Relaxed structures: Ge

In pure Ge, every Ge atom was replaced by Al or Si. Each began in the structure of Ge, and the atoms and the lattice relaxed within its symmetry.

Ge (Ia-3), relaxed in PBEsol (GPAW):
{"group": "Ia-3", "cell": {"a": 6.95}, "sites": [["Ge", "16c", 0.1478, 0.1478, 0.1478]]}

Al (Ia-3), unstable to distortion according to a learned potential, relaxed in PBEsol (GPAW):
{"group": "Ia-3", "cell": {"a": 7.179}, "sites": [["Al", "16c", 0.1258, 0.1258, 0.1258]]}

Al (Ia-3), unstable to distortion according to a learned potential, relaxed in r2SCAN (VASP):
{"group": "Ia-3", "cell": {"a": 7.231}, "sites": [["Al", "16c", 0.1327, 0.1327, 0.1327]]}

Si (Ia-3), relaxed in PBEsol (GPAW):
{"group": "Ia-3", "cell": {"a": 6.611}, "sites": [["Si", "16c", 0.1477, 0.1477, 0.1477]]}
